Tetragonal AgInSe2 from first principles

The starting structure is that of SnS (Pnma), with Sn replaced by equal parts of Ag and In and S replaced by Se in one ordered arrangement.

The DFT code relaxed the cell in PBEsol, with the DFT code's soft PAW datasets, plane waves to 420 eV, Gaussian smearing of 0.1 eV. A copy was also relaxed with the machine-learned potential PET-OMat-S.

Computing times, on virtual CPUs of a shared Intel Xeon (Granite Rapids) server
Method | k-points | One run
PBEsol | 10×4×10 | 2.1 min on 1 CPU
r2SCAN | 10×4×10 | 3.1 min on 1 CPU
PET-OMat-S | n/a | under 1 s on 1 CPU
One run is the wall time to compute the 8-atom cell from scratch, at fixed geometry with those k-points, plus any analysis of its bands, orbitals and charges, which differs between methods.

The density of states is a broadened average over interpolated bands, and can be 20% or more from the value at the Fermi level itself.

The crystal is tetragonal (P4/nmm). Its primitive cell in extended XYZ format, in Å:
8
Lattice="3.9221 0 0 0 11.3785 0 0 0 3.9221" pbc="T T T"
Se 0 4.266 0.981
Se 1.961 1.313 2.942
Se 1.961 7.112 2.942
Se 0 10.066 0.981
Ag 1.961 4.266 2.942
Ag 0 7.112 0.981
In 0 1.585 0.981
In 1.961 9.793 2.942

At 0 K, PBEsol finds no imaginary vibration at the zone centre, though PET-OMat-S finds it unstable, with imaginary vibration in a supercell of 32 atoms (down to 60i cm⁻¹).

Property | Method and value
Formation energy (eV/atom) | PBEsol gives −0.282, PET-OMat-S gives −0.293
Volume per atom (Å³) | PBEsol gives 21.88, PET-OMat-S gives 23.27
Bulk modulus (GPa) | PET-OMat-S gives 55
Density of states at E_F (states/eV per atom) | PBEsol gives 0.29
Highest phonon at Γ (cm⁻¹) | PBEsol gives 183, PET-OMat-S gives 185

It has no band gap in PBEsol.

A sample of this composition has been made, with a cell that fits I-42d (quoted by Ozaki and Adachi, 2006).